Computed properties of Ca4Mg4SiGe3 (I4mm)

This crystal was modelled from CaMgGe (P4/nmm) by replacing 25% of the Ge by Si in an ordered pattern.

Method
HSE06: hybrid DFT (VASP), gave the structure
G0W0@HSE06: many-body GW (VASP), at the HSE06 geometry
r2SCAN: meta-GGA DFT (VASP), relaxed for itself
SevenNet-0: machine-learned potential, relaxed for itself

Computing times, on virtual CPUs of a shared Intel Xeon server
Method | k-points | One run
HSE06 (VASP) | 3×3×3 | 10 min on 16 CPUs
r2SCAN (VASP) | 6×6×6 | 3.5 min on 4 CPUs
MS0 (VASP) | 6×6×6 | 8.3 min on 2 CPUs
G0W0@HSE06 (VASP) | 2×2×2 | 17 min on 16 CPUs
evGW0@r2SCAN (VASP) | 2×2×2 | 12 min on 16 CPUs
SevenNet-0 | n/a | under 1 s on 1 CPU
One run is the wall time to compute the 12-atom cell from scratch, at fixed geometry with those k-points, plus any analysis of its bands, orbitals and charges, which differs between methods. Semilocal runs correct the energies, forces and stresses of HSE06 (VASP) for a coarse k-mesh, and a single run's time leaves them out.

The G0W0@HSE06 k-mesh misses a band edge, which was reached by a step of 0.13 eV along the r2SCAN bands. The HSE06 k-mesh is coarse, which can put its gap about 0.05 eV off.

Structure
Tetragonal, I4mm (No. 107), with a = 6.225 Å, c = 14.676 Å
Mg 8c (0.249, 0.249, 0.2497)
Ca 2a (0, 0, 0.9232), 2a (0, 0, 0.4225), 4b (0, 1/2, 0.0774)
Si 2a (0, 0, 0.1352)
Ge 2a (0, 0, 0.6332), 4b (0, 1/2, 0.3663)

Stability
At 0 K, SevenNet-0 finds no imaginary vibration in a supercell of 48 atoms.

Properties
Band gap (eV): HSE06 gives 0.49, G0W0@HSE06 gives 0.63, r2SCAN gives 0.32
Formation energy (eV/atom): HSE06 gives −0.551, r2SCAN gives −0.597, SevenNet-0 gives −0.536
Volume per atom (Å³): HSE06 gives 23.69, r2SCAN gives 23.50, SevenNet-0 gives 23.76
Bulk modulus (GPa): SevenNet-0 gives 48

In HSE06 the valence edge is mainly Ge p. The self-consistent evGW0@r2SCAN in the program VASP gives a band gap of 0.64 eV. Local-orbital LDA in the program SIESTA disagrees on the band gap, giving 0.00 eV. PBEsol in the program VASP disagrees on the band gap, giving 0.00 eV.